Relaxed structures: PdS2

Biaxial strain was applied to PdS2 in the (010) plane. Positive strain is tensile. The atoms and the rest of the lattice relaxed, so that the only stress is the imposed one.

PdS2 (Pbca), -0.8% biaxial strain in the (010) plane, relaxed in PBE+D3(BJ) (VASP):
{"group": "Pbca", "cell": {"a": 5.466, "b": 5.59, "c": 7.06}, "sites": [["Pd", "4a", 0, 0, 0], ["S", "8c", 0.1034, 0.1095, 0.4124]]}

PdS2 (Pbca), +0.8% biaxial strain in the (010) plane, relaxed in PBE+D3(BJ) (VASP):
{"group": "Pbca", "cell": {"a": 5.554, "b": 5.563, "c": 7.174}, "sites": [["Pd", "4a", 0, 0, 0], ["S", "8c", 0.1056, 0.1091, 0.4152]]}

PdS2 (Pbca), +1.6% biaxial strain in the (010) plane, relaxed in PBE+D3(BJ) (VASP):
{"group": "Pbca", "cell": {"a": 5.551, "b": 7.231, "c": 5.598}, "sites": [["Pd", "4a", 0, 0, 0], ["S", "8c", 0.1089, 0.5835, 0.1066]]}

PdS2 (Pbca), +1.6% biaxial strain in the (010) plane, other dimensions held, relaxed in PBE+D3(BJ) (VASP):
{"group": "Pbca", "cell": {"a": 5.576, "b": 7.231, "c": 5.598}, "sites": [["Pd", "4a", 0, 0, 0], ["S", "8c", 0.1093, 0.5829, 0.1066]]}
